Relaxed structures: In5P3Bi2

The amount of Si in In5P3Bi2 was varied, by putting it in place of one In atom (site 3 of 3) in cells of 20 and 10 atoms. In each cell the atoms and the lattice relaxed.

In5P3Bi2 (I-4m2), relaxed in r2SCAN (our DFT code):
{"group": "I-4m2", "cell": {"a": 4.4, "c": 31.37}, "sites": [["Bi", "4f", 0, 0.5, 0.1471], ["In", "2a", 0, 0, 0], ["In", "4e", 0, 0, 0.2049], ["In", "4e", 0, 0, 0.4108], ["P", "2d", 0, 0.5, 0.75], ["P", "4f", 0, 0.5, 0.5445]]}

Si substituting for In (site 3 of 3) in In5P3Bi2 (I-4m2), 10% Si, relaxed in r2SCAN (our DFT code):
20
Lattice="-4.4588 4.3442 0 -4.4589 -4.3444 0 -2.2294 -2.1722 15.3007" pbc="T T T"
P -4.486 -2.164 1.379
P -4.432 2.163 1.379
In -2.229 -2.172 2.682
In -6.688 -2.172 2.839
Bi -2.226 -0.079 4.607
Bi -6.692 0.079 4.607
In -4.459 -4.344 6.399
In -4.459 0 6.392
P -8.664 -2.173 7.839
P -4.713 -2.171 7.839
In -2.229 -2.172 8.772
Si -6.688 -2.172 9.041
Bi -6.693 -4.311 10.65
Bi -6.684 -0.034 10.65
In -4.459 -4.344 12.456
In -4.459 0 12.473
P -8.941 -2.166 13.888
P -4.436 -2.179 13.888
In -6.688 -2.172 15.246
In -2.229 -2.172 15.283

Si substituting for In (site 3 of 3) in In5P3Bi2 (I-4m2), 10% Si, relaxed in PBEsol (our DFT code):
20
Lattice="-4.4308 4.3203 0 -4.4309 -4.3205 0 -2.2154 -2.1602 15.2411" pbc="T T T"
P -4.467 -2.152 1.372
P -4.394 2.152 1.372
In -2.215 -2.16 2.643
In -6.646 -2.16 2.842
Bi -2.212 -0.097 4.589
Bi -6.65 0.097 4.589
In -4.431 -4.32 6.377
In -4.431 0 6.371
P -8.61 -2.161 7.807
P -4.683 -2.16 7.807
In -2.215 -2.16 8.723
Si -6.646 -2.16 9.019
Bi -6.654 -4.299 10.61
Bi -6.638 -0.022 10.61
In -4.431 -4.32 12.409
In -4.431 0 12.435
P -8.883 -2.151 13.835
P -4.41 -2.17 13.835
In -6.646 -2.16 15.185
In -2.215 -2.16 15.222

Si substituting for In (site 3 of 3) in In5P3Bi2 (I-4m2), 10% Si, relaxed in PBE (SIESTA):
20
Lattice="-4.5008 4.4234 0 -4.5012 -4.424 0 -2.2506 -2.212 15.6618" pbc="T T T"
P -4.532 -2.204 1.404
P -4.47 2.203 1.404
In -2.251 -2.212 2.733
In -6.752 -2.212 2.909
Bi -2.248 -0.088 4.7
Bi -6.754 0.087 4.7
In -4.501 -4.424 6.535
In -4.501 0 6.531
P -8.758 -2.213 8.006
P -4.745 -2.212 8.006
In -2.251 -2.212 9.064
Si -6.752 -2.212 9.238
Bi -6.758 -4.36 10.909
Bi -6.746 -0.064 10.909
In -4.501 -4.424 12.763
In -4.501 0 12.783
P -9.027 -2.205 14.214
P -4.476 -2.22 14.214
In -6.752 -2.212 15.61
In -2.251 -2.212 15.648

Si substituting for In (site 3 of 3) in In5P3Bi2 (I-4m2), 20% Si, relaxed in r2SCAN (our DFT code):
10
Lattice="0 -4.3145 0 -4.4516 0 0 2.2258 -2.1572 -15.0451" pbc="T T T"
P -2.226 -4.314 -13.685
In 0 -4.314 -12.297
Bi 0 -2.157 -10.444
In -2.226 -2.157 -8.657
P -2.226 -4.314 -7.188
Si 0 -4.314 -6.342
Bi 0 -2.157 -4.699
In -2.226 -2.157 -2.878
P -2.226 -4.314 -1.45
In 0 -4.314 -0.063

Si substituting for In (site 3 of 3) in In5P3Bi2 (I-4m2), 20% Si, relaxed in PBEsol (our DFT code):
10
Lattice="0 -4.2929 0 -4.433 0 0 2.2165 -2.1464 -14.9368" pbc="T T T"
P -2.217 -4.293 -13.586
In 0 -4.293 -12.213
Bi 0 -2.146 -10.362
In -2.217 -2.146 -8.585
P -2.217 -4.293 -7.129
Si 0 -4.293 -6.307
Bi 0 -2.146 -4.67
In -2.217 -2.146 -2.858
P -2.217 -4.293 -1.439
In 0 -4.293 -0.066

Si substituting for In (site 3 of 3) in In5P3Bi2 (I-4m2), 20% Si, relaxed in PBE (SIESTA):
10
Lattice="0 -4.3711 0 -4.5126 0 0 2.2563 -2.1855 -15.3524" pbc="T T T"
P -2.256 -4.371 -13.967
In 0 -4.371 -12.555
Bi 0 -2.186 -10.656
In -2.256 -2.186 -8.832
P -2.256 -4.371 -7.326
Si 0 -4.371 -6.471
Bi 0 -2.186 -4.792
In -2.256 -2.186 -2.938
P -2.256 -4.371 -1.48
In 0 -4.371 -0.068
